Computed properties of NaLi2I3Br6 (C2/m)

NaLi2I3Br6 was modelled from KIBr2 (R-3m) by replacing K by Na, then replacing 66.7% of the Na by Li in an ordered pattern.

Method
Structure relaxed by PBEsol in our DFT code. Relaxed separately: the hybrid HSE06 (VASP) and the machine-learned potential PET-OMat-S.

Computing times, on virtual CPUs of a shared AMD EPYC server
Method | k-points | One run
PBEsol (our DFT code) | 4×4×3 | 39 s on 1 CPU
HSE06 (VASP) | 2×2×2 | not given
HSE06 (our DFT code) | 2×2×2 | 78 s on 1 CPU
PET-OMat-S | n/a | under 1 s on 1 CPU
One run is the wall time to compute the 12-atom cell from scratch, at fixed geometry with those k-points, plus any analysis of its bands, orbitals and charges, which differs between methods. Semilocal runs correct the energies, forces and stresses of HSE06 (VASP) and HSE06 (our DFT code) for a coarse k-mesh, and a single run's time leaves them out.

Spin-orbit coupling is left out of the properties listed below, though the crystal holds I. The formation energy's elemental references include the Br2 molecule and the I2 molecule. The HSE06 k-mesh is coarse, which can put its gap about 0.05 eV off.

Properties
Band gap (eV): PBEsol gives 0.77, HSE06 gives 2.09
Formation energy (eV/atom): PBEsol gives −0.968, HSE06 gives −0.923, PET-OMat-S gives −0.950
Volume per atom (Å³): PBEsol gives 32.21, HSE06 gives 33.72, PET-OMat-S gives 34.71
Harmonic-mean electron mass (m_e): PBEsol gives 0.328, HSE06 gives 0.369

In PBEsol the gap is indirect; the valence edge is mainly I p; the conduction edge is mainly I p and Br p. PBEsol in the program VASP has no result, as it relaxes the crystal to another structure. PBEsol in the program GPAW has no result, as it relaxes the crystal to another structure.

Stability
At 0 K, PBEsol finds almost no stiffness against one strain.

Structure
The crystal is monoclinic (C2/m). Its primitive cell in fractional coordinates:
a, b, c = 7.437, 7.403, 8.505 Å; α, β, γ = 72.12°, 81.21°, 60.15°
Li 0.0021 0.999 0
Li 0.3313 0.3344 0
Na 0.6667 0.6667 0
Br 0.0218 0.3672 0.8346
Br 0.3115 0.7224 0.8346
Br 0.6667 0.088 0.8333
Br 0.3115 0.9661 0.1654
Br 0.6667 0.2454 0.1667
Br 0.0218 0.6109 0.1654
I 0.0124 0.4938 0.5
I 0.3209 0.8395 0.5
I 0.6667 0.1667 0.5